Crystal record: GdPrIr2Si2 (P21/c)

The starting structure is that of PrPdSi (P21/c), with the Pr on one of its sites replaced by Gd, and Pd replaced by Ir.

Method
VASP relaxed the atoms and the lattice in PBE+U, with PBE PAW potentials (Si, Pr_3, Gd, Ir), a 520 eV cutoff, Gaussian smearing of 0.1 eV, U = 6 eV on Gd f and 3×5×4 k-points along the computed cell's own vectors. The spins are collinear and spin–orbit coupling is left out, so no moment has an orbital part. An atom's moment is the part within a sphere round it, so the atoms' moments needn't add up to the cell's. In a test, a search of spin orders like the one below ended with antiparallel spins for three in four known antiferromagnets, and with parallel ones for seven in eight ferromagnets.

Computing times, on virtual CPUs of a shared Intel Xeon server
Method | k-points | Work | Runs | Total CPU time
PBE+U (VASP) | 3×5×4 | 1 cell of 24 atoms, relaxed | 4 | 27 h
A total includes any relaxation, mostly from another method's geometry, and further runs for band edges, spin states, other properties or references, whose cells and meshes can differ.

The 4f electrons of Pr are frozen in the core, as in Pr³⁺, so no computed moment includes theirs. By Hund's rules the free ion has 3.2 μB, from spin and orbit together, and a crystal's field can lower that. The PBE+U formation energy is against the pure elements, each relaxed by the same method, and has no fitted corrections. In a test on known compounds, such values lay typically 0.05 eV per atom from measured enthalpies, and over 0.18 in one case of ten. It doesn't show whether the crystal is stable against other compounds.

Structure
The crystal is monoclinic (P21/c). Its 24-atom cell in POSCAR format:
GdPrIr2Si2
1.0
10.8436 0 0.1545
0 5.8187 0
-0.1714 0 7.6513
Si Pr Gd Ir
8 4 4 8
Direct
0.419 0.3698 0.0358
0.581 0.8698 0.4642
0.581 0.6302 0.9642
0.419 0.1302 0.5358
0.8619 0.1253 0.1277
0.1381 0.6253 0.3723
0.1381 0.8747 0.8723
0.8619 0.3747 0.6277
0.6344 0.3737 0.3265
0.3656 0.8737 0.1735
0.3656 0.6263 0.6735
0.6344 0.1263 0.8265
0.8621 0.8592 0.4718
0.1379 0.3592 0.0282
0.1379 0.1408 0.5282
0.8621 0.6408 0.9718
0.9432 0.0994 0.8343
0.0568 0.5994 0.6657
0.0568 0.9006 0.1657
0.9432 0.4006 0.3343
0.3284 0.111 0.8225
0.6716 0.611 0.6775
0.6716 0.889 0.1775
0.3284 0.389 0.3225

Spin moments in μB, without the 4f electrons of Pr, in the same order of atoms:
PBE+U: 0.00 0.00 0.00 0.00 0.00 0.00 0.00 0.00 0.01 0.01 0.01 0.01 6.90 6.90 6.90 6.90 −0.04 −0.04 −0.04 −0.04 −0.01 −0.01 −0.01 −0.01

Results
Net spin moment of the 24-atom cell, without the 4f electrons of Pr: PBE+U gives 28.68 μB
Formation energy: PBE+U gives −0.937 eV/atom
Volume: PBE+U gives 20.12 Å³ per atom

In PBE+U the state given has parallel spins, and no gap or one of under 0.1 eV. Its spins started with sizes of 7 μB on Gd. The crystal was first relaxed from a start with parallel spins, and two other patterns of signs were then tried at that geometry. The first state is the one given. The nearest other had antiparallel spins that cancel, and lay 1 meV per atom of Gd above it. So small a difference leaves the true order open. The relaxation kept the symmetry of the atoms and their starting spins. Any distortions of under 0.02 Å were then averaged out.